Crystal record: OsBi6O12 (R-3)

OsBi6O12 was derived from RuBi6O12 (R-3) by replacing Ru by Os.

Structure relaxed by r2SCAN in the program VASP. Relaxed separately: PBEsol (VASP) and the machine-learned potential CHGNet 0.3.0.

Computing times, on virtual CPUs of a shared AMD EPYC server
Method | k-points | One run
r2SCAN (VASP) | 5×5×5 | 2.8 min on 12 CPUs
PBEsol (VASP) | 5×5×5 | 1.9 min on 8 CPUs
MVS (VASP) | 5×5×5 | 2.4 min on 8 CPUs
HSE06 (VASP) | 3×3×3 | 30 min on 16 CPUs
CHGNet 0.3.0 | n/a | under 1 s on 1 CPU
One run is the wall time to compute the 19-atom cell from scratch, at fixed geometry with those k-points, plus any analysis of its bands, orbitals and charges, which differs between methods.

The density of states is a broadened average over interpolated bands, and can be 20% or more from the value at the Fermi level itself.

Method | Formation energy (eV/atom) | Volume per atom (Å³) | Bulk modulus (GPa) | Density of states within 0.4 eV of E_F (states/eV per atom)
r2SCAN | −1.255 | 15.12 | n/a | 0.32
PBEsol | −1.251 | 14.80 | n/a | 0.32
CHGNet 0.3.0 | n/a | 15.92 | 75 | n/a

It has no band gap in r2SCAN, and the states at the Fermi level are mainly Os d and O p.

At 0 K, CHGNet 0.3.0 finds no imaginary vibration at the zone centre.

The crystal is trigonal, R-3 (No. 148, hexagonal axes), with a = 10.330 Å, c = 9.328 Å. Its sites are O 18f (0.1645, 0.2044, 0.389), 18f (0.1753, 0.0452, 0.113); Os 3a (0, 0, 0); Bi 18f (0.1381, 0.4233, 0.009).